Relaxed structures: Ta4Mo5

In Ta4Mo5, one Ta atom in 12 was replaced by Zr, Nb or Hf. All runs used one cell of 27 atoms, in which the atoms and the lattice relaxed.

Ta4Mo5 (I4/mmm), relaxed in HSE06:
{"group": "I4/mmm", "cell": {"a": 9.643, "c": 3.188}, "sites": [["Mo", "2a", 0, 0, 0], ["Mo", "8h", 0.1662, 0.1662, 0.5], ["Ta", "8i", 0, 0.3247, 0]]}

Ta4Mo5 (I4/mmm), relaxed in HISS:
{"group": "I4/mmm", "cell": {"a": 9.63, "c": 3.188}, "sites": [["Mo", "2a", 0, 0, 0], ["Mo", "8h", 0.1664, 0.1664, 0.5], ["Ta", "8i", 0, 0.3236, 0]]}

Zr substituting for Ta in Ta4Mo5 (I4/mmm), 1 in 12, relaxed in r2SCAN:
{"group": "Imm2", "cell": {"a": 9.619, "b": 9.694, "c": 9.677}, "sites": [["Mo", "2b", 0, 0.5, 0.3354], ["Mo", "4c", 0.1666, 0, 0.8333], ["Mo", "4d", 0, 0.1647, 0.9998], ["Mo", "4d", 0, 0.1661, 0.6669], ["Mo", "8e", 0.1665, 0.3339, 0.4996], ["Mo", "8e", 0.1686, 0.332, 0.1687], ["Ta", "2b", 0, 0.5, 0.6582], ["Ta", "4c", 0.1653, 0, 0.5071], ["Ta", "4c", 0.1665, 0, 0.1594], ["Ta", "4d", 0, 0.1742, 0.3333], ["Ta", "8e", 0.1686, 0.3234, 0.8315], ["Zr", "2b", 0, 0.5, 0.0076]]}

Zr substituting for Ta in Ta4Mo5 (I4/mmm), 1 in 12, relaxed in PBEsol:
{"group": "Imm2", "cell": {"a": 9.557, "b": 9.624, "c": 9.61}, "sites": [["Mo", "2a", 0, 0, 0.3354], ["Mo", "4c", 0.1667, 0.5, 0.8333], ["Mo", "4d", 0, 0.3339, 0.667], ["Mo", "4d", 0, 0.3353, 0.9996], ["Mo", "8e", 0.1666, 0.1661, 0.4994], ["Mo", "8e", 0.1684, 0.1676, 0.1687], ["Ta", "2a", 0, 0, 0.6587], ["Ta", "4c", 0.1655, 0.5, 0.5067], ["Ta", "4c", 0.1667, 0.5, 0.1598], ["Ta", "4d", 0, 0.3261, 0.3333], ["Ta", "8e", 0.1682, 0.1758, 0.8317], ["Zr", "2a", 0, 0, 0.0072]]}

Zr substituting for Ta in Ta4Mo5 (I4/mmm), 1 in 12, relaxed in HSE06:
{"group": "Imm2", "cell": {"a": 9.588, "b": 9.677, "c": 9.653}, "sites": [["Mo", "2a", 0, 0, 0.3351], ["Mo", "4c", 0.1666, 0.5, 0.8335], ["Mo", "4d", 0, 0.334, 0.6669], ["Mo", "4d", 0, 0.3352, 0], ["Mo", "8e", 0.1665, 0.1661, 0.4996], ["Mo", "8e", 0.1686, 0.168, 0.1685], ["Ta", "2a", 0, 0, 0.657], ["Ta", "4c", 0.1652, 0.5, 0.5085], ["Ta", "4c", 0.1663, 0.5, 0.1583], ["Ta", "4d", 0, 0.3245, 0.3334], ["Ta", "8e", 0.1689, 0.1783, 0.8314], ["Zr", "2a", 0, 0, 0.0088]]}

Zr substituting for Ta in Ta4Mo5 (I4/mmm), 1 in 12, relaxed in HISS:
{"group": "Imm2", "cell": {"a": 9.585, "b": 9.669, "c": 9.647}, "sites": [["Mo", "2a", 0, 0, 0.3349], ["Mo", "4c", 0.1666, 0.5, 0.8336], ["Mo", "4d", 0, 0.3337, 0.6667], ["Mo", "4d", 0, 0.3351, 0.0001], ["Mo", "8e", 0.1665, 0.1662, 0.4999], ["Mo", "8e", 0.1687, 0.1683, 0.1684], ["Ta", "2a", 0, 0, 0.6556], ["Ta", "4c", 0.1648, 0.5, 0.5098], ["Ta", "4c", 0.1662, 0.5, 0.1574], ["Ta", "4d", 0, 0.3234, 0.3331], ["Ta", "8e", 0.1695, 0.1796, 0.8312], ["Zr", "2a", 0, 0, 0.01]]}

Nb substituting for Ta in Ta4Mo5 (I4/mmm), 1 in 12, relaxed in r2SCAN:
{"group": "Imm2", "cell": {"a": 9.596, "b": 9.664, "c": 9.667}, "sites": [["Mo", "2b", 0, 0.5, 0.3343], ["Mo", "4c", 0.1668, 0, 0.8333], ["Mo", "4d", 0, 0.1658, 0.9996], ["Mo", "4d", 0, 0.1665, 0.6672], ["Mo", "8e", 0.1665, 0.3339, 0.1668], ["Mo", "8e", 0.1668, 0.3336, 0.4995], ["Nb", "2b", 0, 0.5, 0.0074], ["Ta", "2b", 0, 0.5, 0.6586], ["Ta", "4c", 0.1658, 0, 0.5076], ["Ta", "4c", 0.1669, 0, 0.1594], ["Ta", "4d", 0, 0.1744, 0.3331], ["Ta", "8e", 0.1666, 0.3261, 0.8335]]}

Nb substituting for Ta in Ta4Mo5 (I4/mmm), 1 in 12, relaxed in PBEsol:
{"group": "Imm2", "cell": {"a": 9.546, "b": 9.593, "c": 9.595}, "sites": [["Mo", "2b", 0, 0.5, 0.3341], ["Mo", "4c", 0.1668, 0, 0.8333], ["Mo", "4d", 0, 0.1658, 0.9996], ["Mo", "4d", 0, 0.1664, 0.6672], ["Mo", "8e", 0.1665, 0.3339, 0.1668], ["Mo", "8e", 0.1668, 0.3336, 0.4995], ["Nb", "2b", 0, 0.5, 0.0069], ["Ta", "2b", 0, 0.5, 0.6591], ["Ta", "4c", 0.1659, 0, 0.5071], ["Ta", "4c", 0.1668, 0, 0.1599], ["Ta", "4d", 0, 0.1739, 0.3331], ["Ta", "8e", 0.1665, 0.3266, 0.8335]]}

Nb substituting for Ta in Ta4Mo5 (I4/mmm), 1 in 12, relaxed in HSE06:
{"group": "Imm2", "cell": {"a": 9.559, "b": 9.641, "c": 9.646}, "sites": [["Mo", "2a", 0, 0, 0.3342], ["Mo", "4c", 0.1668, 0.5, 0.8333], ["Mo", "4d", 0, 0.3336, 0.6673], ["Mo", "4d", 0, 0.3343, 0.9995], ["Mo", "8e", 0.1664, 0.166, 0.1668], ["Mo", "8e", 0.1668, 0.1663, 0.4994], ["Nb", "2a", 0, 0, 0.0085], ["Ta", "2a", 0, 0, 0.6576], ["Ta", "4c", 0.1658, 0.5, 0.5087], ["Ta", "4c", 0.1669, 0.5, 0.1583], ["Ta", "4d", 0, 0.3245, 0.333], ["Ta", "8e", 0.1664, 0.1749, 0.8336]]}

Nb substituting for Ta in Ta4Mo5 (I4/mmm), 1 in 12, relaxed in HISS:
{"group": "Imm2", "cell": {"a": 9.559, "b": 9.628, "c": 9.634}, "sites": [["Mo", "2a", 0, 0, 0.3344], ["Mo", "4c", 0.1668, 0.5, 0.8332], ["Mo", "4d", 0, 0.3334, 0.6671], ["Mo", "4d", 0, 0.3341, 0.9997], ["Mo", "8e", 0.1664, 0.1662, 0.1666], ["Mo", "8e", 0.1668, 0.1666, 0.4997], ["Nb", "2a", 0, 0, 0.0096], ["Ta", "2a", 0, 0, 0.6564], ["Ta", "4c", 0.1656, 0.5, 0.5098], ["Ta", "4c", 0.1671, 0.5, 0.1572], ["Ta", "4d", 0, 0.3234, 0.3329], ["Ta", "8e", 0.1663, 0.176, 0.8337]]}

Hf substituting for Ta in Ta4Mo5 (I4/mmm), 1 in 12, relaxed in r2SCAN:
{"group": "Imm2", "cell": {"a": 9.616, "b": 9.691, "c": 9.672}, "sites": [["Hf", "2a", 0, 0, 0.0076], ["Mo", "2a", 0, 0, 0.3338], ["Mo", "4c", 0.1665, 0.5, 0.8334], ["Mo", "4d", 0, 0.334, 0.6668], ["Mo", "4d", 0, 0.3344, 0.9999], ["Mo", "8e", 0.1664, 0.1661, 0.4997], ["Mo", "8e", 0.1686, 0.168, 0.1687], ["Ta", "2a", 0, 0, 0.6585], ["Ta", "4c", 0.1662, 0.5, 0.5072], ["Ta", "4c", 0.1663, 0.5, 0.1592], ["Ta", "4d", 0, 0.326, 0.3336], ["Ta", "8e", 0.1685, 0.1765, 0.8316]]}

Hf substituting for Ta in Ta4Mo5 (I4/mmm), 1 in 12, relaxed in PBEsol:
{"group": "Imm2", "cell": {"a": 9.552, "b": 9.622, "c": 9.606}, "sites": [["Hf", "2a", 0, 0, 0.0071], ["Mo", "2a", 0, 0, 0.334], ["Mo", "4c", 0.1666, 0.5, 0.8333], ["Mo", "4d", 0, 0.3341, 0.6669], ["Mo", "4d", 0, 0.3346, 0.9997], ["Mo", "8e", 0.1665, 0.1661, 0.4995], ["Mo", "8e", 0.1683, 0.1677, 0.1687], ["Ta", "2a", 0, 0, 0.659], ["Ta", "4c", 0.1664, 0.5, 0.5067], ["Ta", "4c", 0.1665, 0.5, 0.1596], ["Ta", "4d", 0, 0.3263, 0.3335], ["Ta", "8e", 0.1681, 0.1758, 0.8318]]}

Hf substituting for Ta in Ta4Mo5 (I4/mmm), 1 in 12, relaxed in HSE06:
{"group": "Imm2", "cell": {"a": 9.589, "b": 9.675, "c": 9.65}, "sites": [["Hf", "2a", 0, 0, 0.0087], ["Mo", "2a", 0, 0, 0.3336], ["Mo", "4c", 0.1665, 0.5, 0.8337], ["Mo", "4d", 0, 0.334, 0.6668], ["Mo", "4d", 0, 0.3345, 0.0001], ["Mo", "8e", 0.1664, 0.1661, 0.4997], ["Mo", "8e", 0.1687, 0.1682, 0.1686], ["Ta", "2a", 0, 0, 0.6571], ["Ta", "4c", 0.166, 0.5, 0.1581], ["Ta", "4c", 0.1661, 0.5, 0.5087], ["Ta", "4d", 0, 0.3246, 0.3337], ["Ta", "8e", 0.169, 0.1783, 0.8313]]}

Hf substituting for Ta in Ta4Mo5 (I4/mmm), 1 in 12, relaxed in HISS:
{"group": "Imm2", "cell": {"a": 9.585, "b": 9.664, "c": 9.643}, "sites": [["Hf", "2b", 0, 0.5, 0.0098], ["Mo", "2b", 0, 0.5, 0.3334], ["Mo", "4c", 0.1665, 0, 0.8337], ["Mo", "4d", 0, 0.1656, 0.0002], ["Mo", "4d", 0, 0.1663, 0.6666], ["Mo", "8e", 0.1664, 0.3338, 0.5], ["Mo", "8e", 0.1686, 0.3317, 0.1684], ["Ta", "2b", 0, 0.5, 0.6558], ["Ta", "4c", 0.1657, 0, 0.51], ["Ta", "4c", 0.1661, 0, 0.1572], ["Ta", "4d", 0, 0.1764, 0.3334], ["Ta", "8e", 0.1693, 0.3206, 0.8313]]}
